Relaxed structures: In3AlAs4

In In3AlAs4, every As atom was replaced by N, P or Sb. Each began in the structure of In3AlAs4, and the atoms and the lattice relaxed within its symmetry.

In3AlN4 (R3m), relaxed in PBEsol (VASP):
{"group": "R3m", "cell": {"a": 3.415, "c": 33.767}, "sites": [["Al", "3a", 0, 0, 0.6884], ["In", "3a", 0, 0, 0.1876], ["In", "3a", 0, 0, 0.4339], ["In", "3a", 0, 0, 0.9416], ["N", "3a", 0, 0, 0.0063], ["N", "3a", 0, 0, 0.2511], ["N", "3a", 0, 0, 0.4973], ["N", "3a", 0, 0, 0.7437]]}

In3AlN4 (R3m), relaxed in PBE (CP2K):
{"group": "R3m", "cell": {"a": 3.466, "c": 34.274}, "sites": [["Al", "3a", 0, 0, 0.3113], ["In", "3a", 0, 0, 0.0582], ["In", "3a", 0, 0, 0.5663], ["In", "3a", 0, 0, 0.8124], ["N", "3a", 0, 0, 0.2566], ["N", "3a", 0, 0, 0.5028], ["N", "3a", 0, 0, 0.7488], ["N", "3a", 0, 0, 0.9934]]}

In3AlSb4 (R3m), relaxed in PBEsol (VASP):
{"group": "R3m", "cell": {"a": 4.551, "c": 44.515}, "sites": [["Al", "3a", 0, 0, 0.6873], ["In", "3a", 0, 0, 0.1875], ["In", "3a", 0, 0, 0.4358], ["In", "3a", 0, 0, 0.9394], ["Sb", "3a", 0, 0, 0.003], ["Sb", "3a", 0, 0, 0.2508], ["Sb", "3a", 0, 0, 0.499], ["Sb", "3a", 0, 0, 0.7472]]}

In3AlSb4 (R3m), relaxed in PBE (CP2K):
{"group": "R3m", "cell": {"a": 4.637, "c": 45.405}, "sites": [["Al", "3a", 0, 0, 0.6875], ["In", "3a", 0, 0, 0.1875], ["In", "3a", 0, 0, 0.4356], ["In", "3a", 0, 0, 0.9395], ["Sb", "3a", 0, 0, 0.0031], ["Sb", "3a", 0, 0, 0.2508], ["Sb", "3a", 0, 0, 0.4989], ["Sb", "3a", 0, 0, 0.747]]}

In3AlP4 (R3m), held on the lattice of In3AlAs4, relaxed in PBEsol (VASP):
{"group": "R3m", "cell": {"a": 4.233, "c": 41.492}, "sites": [["Al", "3a", 0, 0, 0.6879], ["In", "3a", 0, 0, 0.1874], ["In", "3a", 0, 0, 0.4352], ["In", "3a", 0, 0, 0.9397], ["P", "3a", 0, 0, 0.0036], ["P", "3a", 0, 0, 0.2509], ["P", "3a", 0, 0, 0.4987], ["P", "3a", 0, 0, 0.7466]]}

In3AlP4 (R3m), held on the lattice of In3AlAs4, relaxed in PBE (CP2K):
{"group": "R3m", "cell": {"a": 4.303, "c": 42.204}, "sites": [["Al", "3a", 0, 0, 0.6882], ["In", "3a", 0, 0, 0.1873], ["In", "3a", 0, 0, 0.435], ["In", "3a", 0, 0, 0.9398], ["P", "3a", 0, 0, 0.0038], ["P", "3a", 0, 0, 0.251], ["P", "3a", 0, 0, 0.4986], ["P", "3a", 0, 0, 0.7463]]}
